Relaxed structures: V2Sn

Films of V2Sn with (110) faces were cut to different thicknesses. Each has the bulk's composition, and bare surfaces. The in-plane lattice was held at the bulk's, and all atoms relaxed.

The (110) surface of V2Sn (I4/mmm), 4.6 Å film, relaxed in r2SCAN:
6
Lattice="5.0001 -0.0069 0 -2.1118 4.0884 0 0 0 15.2839" pbc="T T F"
Sn -1.056 2.044 6.092
V 1.402 0.724 6.726
V 1.487 3.357 6.726
V 2.542 1.313 8.558
V 0.346 2.768 8.558
Sn 0 0 9.192

The (110) surface of V2Sn (I4/mmm), 4.6 Å film, relaxed in PBEsol:
6
Lattice="4.9765 0 0 -2.0962 4.0583 0 0 0 15.2839" pbc="T T F"
Sn -1.048 2.029 6.106
V 1.416 0.731 6.737
V 1.464 3.327 6.737
V 2.512 1.298 8.547
V 0.368 2.761 8.547
Sn 0 0 9.178

The (110) surface of V2Sn (I4/mmm), 6.9 Å film, relaxed in r2SCAN:
9
Lattice="5.0001 -0.0069 0 -2.1118 4.0884 0 0 0 17.5677" pbc="T T F"
Sn -1.056 2.044 6.11
V 1.487 0.768 6.649
V 1.401 3.313 6.649
Sn 0 0 8.784
V 2.459 1.27 8.784
V 0.43 2.812 8.784
V 1.487 0.768 10.919
V 1.401 3.313 10.919
Sn -1.056 2.044 11.458

The (110) surface of V2Sn (I4/mmm), 6.9 Å film, relaxed in PBEsol:
9
Lattice="4.9765 0 0 -2.0962 4.0583 0 0 0 17.5677" pbc="T T F"
Sn -1.048 2.029 6.126
V 1.499 0.774 6.662
V 1.381 3.284 6.662
Sn 0 0 8.784
V 2.448 1.264 8.784
V 0.433 2.794 8.784
V 1.499 0.774 10.906
V 1.381 3.284 10.906
Sn -1.048 2.029 11.441

The (110) surface of V2Sn (I4/mmm), 9.1 Å film, relaxed in r2SCAN:
12
Lattice="5.0001 -0.0069 0 -2.1118 4.0884 0 0 0 19.8516" pbc="T T F"
Sn -1.056 2.044 6.108
V 1.474 0.761 6.645
V 1.415 3.32 6.645
V 2.478 1.28 8.734
V 0.411 2.802 8.734
Sn 0 0 8.812
Sn -1.056 2.044 11.04
V 1.467 0.758 11.118
V 1.422 3.324 11.118
V 2.471 1.276 13.206
V 0.418 2.805 13.206
Sn 0 0 13.743

The (110) surface of V2Sn (I4/mmm), 9.1 Å film, relaxed in PBEsol:
12
Lattice="4.9765 0 0 -2.0962 4.0583 0 0 0 19.8516" pbc="T T F"
Sn -1.048 2.029 6.135
V 1.491 0.77 6.668
V 1.39 3.288 6.668
Sn 0 0 8.806
V 2.463 1.272 8.75
V 0.418 2.786 8.75
Sn -1.048 2.029 11.046
V 1.466 0.757 11.101
V 1.414 3.301 11.101
V 2.438 1.259 13.183
V 0.442 2.799 13.183
Sn 0 0 13.717

The (110) surface of V2Sn (I4/mmm), 11.4 Å film, relaxed in r2SCAN:
15
Lattice="5.0001 -0.0069 0 -2.1118 4.0884 0 0 0 22.1355" pbc="T T F"
Sn -1.056 2.044 6.083
V 1.48 0.765 6.634
V 1.408 3.317 6.634
V 2.478 1.28 8.724
V 0.41 2.801 8.724
Sn 0 0 8.788
V 1.472 0.76 11.068
Sn -1.056 2.044 11.068
V 1.417 3.321 11.068
Sn 0 0 13.347
V 2.478 1.28 13.412
V 0.41 2.801 13.412
V 1.48 0.765 15.502
V 1.408 3.317 15.502
Sn -1.056 2.044 16.052

The (110) surface of V2Sn (I4/mmm), 11.4 Å film, relaxed in PBEsol:
15
Lattice="4.9765 0 0 -2.0962 4.0583 0 0 0 22.1355" pbc="T T F"
Sn -1.048 2.029 6.121
V 1.487 0.768 6.666
V 1.393 3.29 6.666
V 2.463 1.272 8.748
V 0.417 2.786 8.748
Sn 0 0 8.799
V 1.474 0.761 11.068
Sn -1.048 2.029 11.068
V 1.407 3.297 11.068
Sn 0 0 13.336
V 2.463 1.272 13.387
V 0.417 2.786 13.387
V 1.487 0.768 15.47
V 1.393 3.29 15.47
Sn -1.048 2.029 16.015
